Trigonal RbO3F from first principles

This crystal was modelled from RbO3Cl (R3m) by replacing Cl by F.

Method
VASP relaxed the cell in r2SCAN, with PBE PAW potentials (O, F, Rb_sv), a 520 eV cutoff, Gaussian smearing of 0.02 eV. That geometry also served for G0W0@PBEsol (VASP). A copy was also relaxed with PBEsol (VASP).

Computing times, on virtual CPUs of a shared server
Method | k-points | One run
r2SCAN (VASP) | 6×6×6 | not given
r2SCAN (GPAW) | 6×6×6 | 1.9 min on 2 CPUs
PBEsol (VASP) | 6×6×6 | not given
rSCAN (Quantum ESPRESSO) | 6×6×6 | not given
B3LYP (VASP) | 3×3×3 | not given
G0W0@PBEsol (VASP) | 3×3×3 | not given
One run is the wall time to compute the 5-atom cell from scratch, at fixed geometry with those k-points, plus any analysis of its bands, orbitals and charges, which differs between methods.

An atom moved by 1.9 Å as the cell relaxed, so its bonds may not be those that it was built with. The cell's proportions changed by 49% as it relaxed. A machine-learned potential finds that this structure, once disturbed, distorts and gains at least 94 meV per atom. Relaxed with r2SCAN (GPAW) in place of r2SCAN (VASP), this cell has proportions that differ by 3%, so its geometry is uncertain. The G0W0@PBEsol gap is rough, as its k-mesh is coarse.

Structure
The crystal is trigonal (R3m). Its primitive cell in JSON:
{"lattice_angstrom": [[2.7609, 1.594, 3.5728], [-2.7609, 1.594, 3.5728], [0.0, -3.188, 3.5728]], "species": ["O", "O", "O", "F", "Rb"], "fractional": [[0.3472, 0.3472, 0.08], [0.3472, 0.08, 0.3472], [0.08, 0.3472, 0.3472], [0.554, 0.554, 0.554], [0.7957, 0.7957, 0.7957]]}

Properties
Band gap (eV): r2SCAN gives 2.68, G0W0@PBEsol gives 5.50, PBEsol gives 2.35
Formation energy (eV/atom): r2SCAN gives −0.372, PBEsol gives −0.397
Volume per atom (Å³): r2SCAN gives 18.87, PBEsol gives 19.32
Long-wavelength refractive index: PBEsol gives 1.62

In r2SCAN the gap is nearly direct; the valence edge is mainly F p; the conduction edge is mainly O p. In GPAW, r2SCAN gives a volume per atom of 18.49 Å³. The machine-learned potential SevenNet-l3i5+D3(BJ) disagrees on the volume per atom, giving 21.97 Å³.

Stability
At 0 K, PBEsol finds it unstable, with imaginary vibration at the zone centre (down to 162i cm⁻¹).